Relaxed structures: AgAlSe2

In AgAlSe2, every Se atom was replaced by S or Te. Each began in the structure of AgAlSe2, and the atoms and the lattice relaxed within its symmetry.

AgAlSe2 (Amm2), relaxed in PBEsol (VASP):
{"group": "Amm2", "cell": {"a": 8.237, "b": 8.143, "c": 11.734}, "sites": [["Ag", "4c", 0.25, 0, 0.9944], ["Ag", "4e", 0.5, 0.2498, 0.7534], ["Al", "4c", 0.2524, 0, 0.5121], ["Al", "4d", 0, 0.2291, 0.7388], ["Se", "2a", 0, 0, 0.3673], ["Se", "2a", 0, 0, 0.8633], ["Se", "2b", 0.5, 0, 0.3982], ["Se", "2b", 0.5, 0, 0.8773], ["Se", "8f", 0.2388, 0.2461, 0.6242]]}

AgAlS2 (Amm2), unstable to distortion according to a learned potential, relaxed in r2SCAN (VASP):
{"group": "Amm2", "cell": {"a": 8.038, "b": 7.649, "c": 10.999}, "sites": [["Ag", "4c", 0.299, 0, 0.9835], ["Ag", "4e", 0.5, 0.1964, 0.2394], ["Al", "4c", 0.2547, 0, 0.5288], ["Al", "4d", 0, 0.2346, 0.7492], ["S", "2a", 0, 0, 0.3763], ["S", "2a", 0, 0, 0.8681], ["S", "2b", 0.5, 0, 0.4268], ["S", "2b", 0.5, 0, 0.8261], ["S", "8f", 0.2206, 0.248, 0.1252]]}

AgAlS2 (Amm2), unstable to distortion according to a learned potential, relaxed in PBEsol (VASP):
{"group": "Amm2", "cell": {"a": 7.895, "b": 7.626, "c": 11.1}, "sites": [["Ag", "4c", 0.271, 0, 0.9852], ["Ag", "4e", 0.5, 0.2162, 0.2466], ["Al", "4c", 0.2526, 0, 0.5217], ["Al", "4d", 0, 0.2334, 0.7442], ["S", "2a", 0, 0, 0.3737], ["S", "2a", 0, 0, 0.8645], ["S", "2b", 0.5, 0, 0.4162], ["S", "2b", 0.5, 0, 0.849], ["S", "8f", 0.2295, 0.2493, 0.1253]]}

AgAlTe2 (Amm2), relaxed in r2SCAN (VASP):
{"group": "Amm2", "cell": {"a": 8.91, "b": 8.849, "c": 12.646}, "sites": [["Ag", "4c", 0.2494, 0, 0.9943], ["Ag", "4e", 0.5, 0.2433, 0.7551], ["Al", "4c", 0.2533, 0, 0.5109], ["Al", "4d", 0, 0.2288, 0.7387], ["Te", "2a", 0, 0, 0.3673], ["Te", "2a", 0, 0, 0.8674], ["Te", "2b", 0.5, 0, 0.3911], ["Te", "2b", 0.5, 0, 0.8805], ["Te", "8f", 0.2433, 0.2491, 0.624]]}

AgAlTe2 (Amm2), relaxed in PBEsol (VASP):
{"group": "Amm2", "cell": {"a": 8.84, "b": 8.769, "c": 12.524}, "sites": [["Ag", "4c", 0.2491, 0, 0.995], ["Ag", "4e", 0.5, 0.2433, 0.7552], ["Al", "4c", 0.2531, 0, 0.5092], ["Al", "4d", 0, 0.2294, 0.7389], ["Te", "2a", 0, 0, 0.3675], ["Te", "2a", 0, 0, 0.8706], ["Te", "2b", 0.5, 0, 0.3861], ["Te", "2b", 0.5, 0, 0.881], ["Te", "8f", 0.2471, 0.2487, 0.1246]]}

AgAlS2 (Amm2), held on the lattice of AgAlSe2, relaxed in r2SCAN (VASP):
{"group": "Amm2", "cell": {"a": 8.362, "b": 8.117, "c": 11.787}, "sites": [["Ag", "4c", 0.232, 0, 0.9767], ["Ag", "4e", 0.5, 0.1908, 0.7334], ["Al", "4c", 0.303, 0, 0.5624], ["Al", "4d", 0, 0.2489, 0.7357], ["S", "2a", 0, 0, 0.3315], ["S", "2a", 0, 0, 0.8366], ["S", "2b", 0.5, 0, 0.4374], ["S", "2b", 0.5, 0, 0.8904], ["S", "8f", 0.2238, 0.2464, 0.6219]]}

AgAlS2 (Amm2), held on the lattice of AgAlSe2, relaxed in PBEsol (VASP):
{"group": "Amm2", "cell": {"a": 8.237, "b": 8.143, "c": 11.735}, "sites": [["Ag", "4c", 0.2335, 0, 0.9803], ["Ag", "4e", 0.5, 0.183, 0.7285], ["Al", "4c", 0.3022, 0, 0.5601], ["Al", "4d", 0, 0.2493, 0.7383], ["S", "2a", 0, 0, 0.3378], ["S", "2a", 0, 0, 0.8406], ["S", "2b", 0.5, 0, 0.4318], ["S", "2b", 0.5, 0, 0.8888], ["S", "8f", 0.2266, 0.2497, 0.6217]]}
